Crystal record: La2TiVO6 (P4/mmm)

The starting structure is that of LaTiO3 (Pm-3m), with half of the Ti replaced by V in one ordered arrangement.

We optimised the atoms and lattice with plane-wave PBE in VASP, keeping the symmetry. For comparison we relaxed it with the machine-learned potential MACE-MPA-0.

Computing times, on virtual CPUs of a shared server
Method | k-points | One run
PBE (VASP) | 8×8×4 | 2.5 min on 16 CPUs
MACE-MPA-0 | n/a | under 1 s on 1 CPU
One run is the wall time to compute the 10-atom cell from scratch, at fixed geometry with those k-points, plus any analysis of its bands, orbitals and charges, which differs between methods.

A machine-learned potential finds that this structure, once disturbed, distorts and gains at least 86 meV per atom. The density of states is a broadened average over interpolated bands, and can be 20% or more from the value at the Fermi level itself. PBE often misses the gap of magnetic compounds like this one. The spins were started parallel, and another order may lie lower.

Formation energy (eV/atom): PBE gives −3.056
Spin moment per atom (μB): PBE gives 0.16
Volume per atom (Å³): PBE gives 12.18, MACE-MPA-0 gives 12.43
Density of states at E_F (states/eV per atom): PBE gives 0.47

It has no band gap in PBE, and the states at the Fermi level are mainly V d and Ti d. Local-orbital PBEsol in the program CP2K has no result, as it didn't converge within the allowed steps.

At 0 K, MACE-MPA-0 finds it unstable, with imaginary vibration at the zone centre (down to 75i cm⁻¹).

The crystal is tetragonal, P4/mmm (No. 123), with a = 3.937 Å, c = 7.857 Å. Its sites are O 2h (1/2, 1/2, 0.250), 2f (0, 1/2, 0), 2e (0, 1/2, 1/2); Ti 1c (1/2, 1/2, 0); V 1d (1/2, 1/2, 1/2); La 2g (0, 0, 0.257).